Monoclinic HfNbSe2Te2 from first principles

HfNbSe2Te2 was modelled from HfSnSe2Te2 (C2/m; itself made from HfSe2 by substitution) by replacing Sn by Nb.

Method
The geometry is from rev-vdW-DF2 (VASP, 450 eV cutoff) under symmetry constraints. Single-point runs followed with the hybrid HSE06 (VASP).

Computing times, on virtual CPUs of a shared AMD EPYC server
Method | k-points | One run
rev-vdW-DF2 (VASP) | 10×6×10 | not given
r2SCAN+rVV10 (VASP) | 10×6×10 | not given
HSE06 (VASP) | 8×6×8 | not given
PBEsol+DMFT (w2dynamics) | 10×6×10 | 14 min on 8 CPUs
One run is the wall time to compute the 6-atom cell from scratch, at fixed geometry with those k-points, plus any analysis of its bands, orbitals and charges, which differs between methods. HSE06 (VASP) takes its exact exchange from every second k-point along each axis. DMFT's k-points and times are for primitive cells, which can have fewer atoms, and one run covers its bands and all the iterations of its loop.

HSE06 tends to make a metal's bands too wide and its moments too large, so a GGA is often nearer to measurement. The density of states is a broadened average over interpolated bands, and can be 20% or more from the value at the Fermi level itself.

Properties
Formation energy (eV/atom): rev-vdW-DF2 gives −0.838
Volume per atom (Å³): rev-vdW-DF2 gives 25.61
Density of states at E_F (states/eV per atom): rev-vdW-DF2 gives 0.50, HSE06 gives 0.34

It has no band gap in rev-vdW-DF2. It has none in HSE06 either. Dynamical mean-field theory (PBEsol+DMFT in w2dynamics; U = 3 eV and J = 0.48 eV on Nb d; a static U of 3 eV on Se p and 2 eV on Te p) describes the paramagnet at 600 K. Such results depend on U and J, and some true Mott insulators stay metals. The paramagnet is a Fermi liquid. It has a mass enhancement of 1.1 and no large unscreened d moment.

Structure
data_HfNbSe2Te2
_symmetry_space_group_name_H-M 'C2/m'
_symmetry_Int_Tables_number 12
_cell_length_a 14.497
_cell_length_b 3.66
_cell_length_c 6.386
_cell_angle_alpha 90
_cell_angle_beta 114.9
_cell_angle_gamma 90
loop_
_atom_site_label
_atom_site_fract_x
_atom_site_fract_y
_atom_site_fract_z
Se1 0.1215 0 0.7872
Nb1 0 0 0
Te1 0.6423 0 0.2964
Hf1 0 0.5 0.5